Relaxed structures: SrFeCoSi2

Films of SrFeCoSi2 with (100) faces were cut to different thicknesses. Each has the bulk's composition, and bare surfaces. The in-plane lattice was held at the bulk's, and all atoms relaxed.

The (100) surface of SrFeCoSi2 (I-4m2), 5.9 Å film, spin-polarized, relaxed in PBEsol:
15
Lattice="10.2724 0 0 0 3.9543 0 0 0 16.9543" pbc="T T F"
Sr 5.192 1.977 6.258
Si 1.479 1.977 6.503
Si 8.708 1.977 6.492
Co 7.764 0 6.792
Fe 2.48 0 6.903
Si 4.017 0 8.477
Si 6.392 0 8.477
Sr 10.221 0 8.477
Co 2.72 1.977 8.477
Fe 7.583 1.977 8.477
Fe 2.48 0 10.051
Co 7.764 0 10.163
Si 1.479 1.977 10.451
Si 8.708 1.977 10.463
Sr 5.192 1.977 10.696

The (100) surface of SrFeCoSi2 (I-4m2), 5.9 Å film, spin-polarized, relaxed in r2SCAN (doubtful):
15
Lattice="10.5845 0 0 0 3.9753 0 0 0 16.9543" pbc="T T F"
Sr 5.292 1.988 6.19
Si 1.713 1.988 6.383
Si 8.82 1.988 6.363
Fe 2.62 0 6.811
Co 8.036 0 7.008
Sr 0.059 0 8.477
Si 4.084 0 8.477
Si 6.4 0 8.477
Co 2.799 1.988 8.477
Fe 7.786 1.988 8.477
Co 8.036 0 9.946
Fe 2.62 0 10.143
Si 1.713 1.988 10.572
Si 8.82 1.988 10.591
Sr 5.292 1.988 10.764

The (100) surface of SrFeCoSi2 (I-4m2), 7.9 Å film, spin-polarized, relaxed in PBEsol:
20
Lattice="10.2724 0 0 0 3.9543 0 0 0 18.9315" pbc="T T F"
Sr 5.146 1.977 6.331
Si 1.862 1.977 6.373
Si 8.316 1.977 6.444
Co 7.535 0 6.847
Fe 2.686 0 6.926
Sr 10.242 0 8.045
Co 2.748 1.977 8.492
Fe 7.569 1.977 8.582
Si 3.963 0 8.737
Si 6.432 0 8.733
Si 1.295 1.977 10.198
Si 9.099 1.977 10.195
Fe 2.433 0 10.349
Co 7.884 0 10.439
Sr 5.106 1.977 10.886
Fe 7.822 1.977 12.006
Co 2.399 1.977 12.085
Si 3.18 0 12.488
Sr 0.01 0 12.601
Si 6.998 0 12.559

The (100) surface of SrFeCoSi2 (I-4m2), 7.9 Å film, spin-polarized, relaxed in r2SCAN (doubtful):
20
Lattice="10.5845 0 0 0 3.9753 0 0 0 18.9315" pbc="T T F"
Si 8.484 1.988 6.245
Si 2.042 1.988 6.313
Sr 5.296 1.988 6.321
Fe 2.808 0 6.9
Co 7.818 0 6.961
Sr 0 0 7.91
Co 2.788 1.988 8.536
Fe 7.812 1.988 8.511
Si 4.082 0 8.744
Si 6.501 0 8.76
Si 1.209 1.988 10.171
Si 9.374 1.988 10.188
Fe 2.519 0 10.42
Co 8.08 0 10.396
Sr 5.292 1.988 11.022
Co 2.525 1.988 11.97
Fe 8.101 1.988 12.032
Sr 0.004 0 12.611
Si 7.334 0 12.618
Si 3.192 0 12.687

The (100) surface of SrFeCoSi2 (I-4m2), 9.9 Å film, spin-polarized, relaxed in PBEsol:
25
Lattice="10.2724 0 0 0 3.9543 0 0 0 20.9087" pbc="T T F"
Sr 5.151 1.977 6.313
Si 1.405 1.977 6.49
Si 8.779 1.977 6.507
Co 7.777 0 6.722
Fe 2.454 0 6.81
Co 2.661 1.977 8.443
Si 3.857 0 8.539
Si 6.494 0 8.492
Sr 10.252 0 8.508
Fe 7.634 1.977 8.461
Fe 2.661 0 10.454
Co 7.624 0 10.454
Si 1.633 1.977 10.454
Sr 5.163 1.977 10.454
Si 8.665 1.977 10.454
Si 3.857 0 12.37
Si 6.494 0 12.416
Sr 10.252 0 12.401
Fe 7.634 1.977 12.448
Co 2.661 1.977 12.465
Fe 2.454 0 14.099
Co 7.777 0 14.187
Si 1.405 1.977 14.419
Si 8.779 1.977 14.401
Sr 5.151 1.977 14.595

The (100) surface of SrFeCoSi2 (I-4m2), 11.9 Å film, spin-polarized, relaxed in PBEsol:
30
Lattice="10.2724 0 0 0 3.9543 0 0 0 22.8859" pbc="T T F"
Sr 5.152 1.977 6.299
Si 1.567 1.977 6.45
Si 8.617 1.977 6.479
Co 7.679 0 6.746
Fe 2.544 0 6.836
Sr 10.24 0 8.377
Co 2.71 1.977 8.451
Fe 7.589 1.977 8.498
Si 3.911 0 8.59
Si 6.452 0 8.556
Fe 2.617 0 10.422
Si 1.571 1.977 10.381
Si 8.714 1.977 10.43
Co 7.662 0 10.462
Sr 5.153 1.977 10.604
Sr 0.017 0 12.282
Co 2.526 1.977 12.424
Si 3.578 0 12.456
Si 6.708 0 12.505
Fe 7.753 1.977 12.464
Si 1.316 1.977 14.33
Si 9.047 1.977 14.296
Fe 2.453 0 14.388
Co 7.847 0 14.434
Sr 5.104 1.977 14.509
Co 2.543 1.977 16.14
Fe 7.68 1.977 16.05
Si 3.481 0 16.406
Si 6.703 0 16.436
Sr 0.015 0 16.587

The (100) surface of SrFeCoSi2 (I-4m2), 11.9 Å film, spin-polarized, relaxed in r2SCAN (doubtful):
30
Lattice="10.5845 0 0 0 3.9753 0 0 0 22.8859" pbc="T T F"
Sr 5.257 1.988 6.201
Si 8.619 1.988 6.204
Si 1.862 1.988 6.325
Fe 2.736 0 6.73
Co 7.897 0 6.835
Sr 0.016 0 8.202
Co 2.856 1.988 8.42
Fe 7.793 1.988 8.401
Si 4.029 0 8.575
Si 6.517 0 8.578
Fe 2.722 0 10.435
Co 7.863 0 10.405
Si 1.701 1.988 10.363
Si 8.928 1.988 10.385
Sr 5.295 1.988 10.676
Sr 0.003 0 12.21
Si 3.636 0 12.501
Si 6.994 0 12.523
Co 2.571 1.988 12.481
Fe 8.014 1.988 12.451
Si 1.224 1.988 14.308
Si 9.321 1.988 14.311
Fe 2.501 0 14.484
Co 8.148 0 14.466
Sr 5.309 1.988 14.684
Co 2.604 1.988 16.051
Fe 8.028 1.988 16.156
Si 7.154 0 16.561
Si 3.327 0 16.682
Sr 10.549 0 16.684
